Crystal record: NaLiFe2As2 (P4mm)

The starting structure is that of NaFeAs (P4/nmm), with 1/2 of the Na replaced by Li in one ordered arrangement.

Method
VASP relaxed the cell in PBEsol, with PBE PAW potentials (Li_sv, Na_pv, Fe, As), a 520 eV cutoff, Gaussian smearing of 0.1 eV. A copy was also relaxed with the machine-learned potential MACE-MPA-0.

Computing times, on virtual CPUs of a shared server
Method | k-points | One run
PBEsol (VASP) | 9×9×5 | 72 s on 1 CPU
MS2 (VASP) | 9×9×5 | 3.1 min on 1 CPU
MACE-MPA-0 | n/a | under 1 s on 1 CPU
One run is the wall time to compute the 6-atom cell from scratch, at fixed geometry with those k-points, plus any analysis of its bands, orbitals and charges, which differs between methods.

The density of states is a broadened average over interpolated bands, and can be 20% or more from the value at the Fermi level itself. The properties listed below are for a state with no moment on Fe.

Structure
The crystal is tetragonal (P4mm). Its primitive cell in JSON:
{"lattice_angstrom": [[3.7975, 0.0, 0.0], [0.0, -3.7975, 0.0], [0.0, 0.0, -6.685]], "species": ["Li", "Na", "Fe", "Fe", "As", "As"], "fractional": [[0.5, 0.5, 0.3081], [0.0, 0.0, 0.6445], [0.0, 0.5, 0.0117], [0.5, 0.0, 0.0117], [0.5, 0.5, 0.8158], [0.0, 0.0, 0.2081]]}

Properties
Property | PBEsol | MACE-MPA-0
Formation energy (eV/atom) | −0.376 | −0.344
Volume per atom (Å³) | 16.07 | 15.79
Bulk modulus (GPa) | n/a | 68
Density of states at E_F (states/eV per atom) | 0.56 | n/a

It has no band gap in PBEsol, and the states at the Fermi level are mainly Fe d.

Stability
At 0 K, MACE-MPA-0 finds no imaginary vibration in a supercell of 48 atoms.